Relaxed structures: K2AgCoF6

Biaxial strain was applied to K2AgCoF6 in the (001) plane. Positive strain is tensile. The atoms and the rest of the lattice relaxed, so that the only stress is the imposed one.

K2AgCoF6 (Fm-3m), -0.5% biaxial strain in the (001) plane, spin-polarized, relaxed in PBE (VASP) (doubtful):
{"group": "I4/mmm", "cell": {"a": 6.024, "c": 8.598}, "sites": [["Ag", "2b", 0, 0, 0.5], ["Co", "2a", 0, 0, 0], ["F", "4e", 0, 0, 0.232], ["F", "8h", 0.2273, 0.2273, 0], ["K", "4d", 0, 0.5, 0.25]]}

K2AgCoF6 (Fm-3m), +1% biaxial strain in the (001) plane, spin-polarized, relaxed in PBE (VASP) (doubtful):
{"group": "I4/mmm", "cell": {"a": 6.115, "c": 8.489}, "sites": [["Ag", "2b", 0, 0, 0.5], ["Co", "2a", 0, 0, 0], ["F", "4e", 0, 0, 0.234], ["F", "8h", 0.2251, 0.2251, 0], ["K", "4d", 0, 0.5, 0.25]]}

K2AgCoF6 (Fm-3m), +1% biaxial strain in the (001) plane, other dimensions held, spin-polarized, relaxed in PBE (VASP) (doubtful):
{"group": "I4/mmm", "cell": {"a": 6.115, "c": 8.562}, "sites": [["Ag", "2b", 0, 0, 0.5], ["Co", "2a", 0, 0, 0], ["F", "4e", 0, 0, 0.2232], ["F", "8h", 0.2298, 0.2298, 0], ["K", "4d", 0, 0.5, 0.25]]}
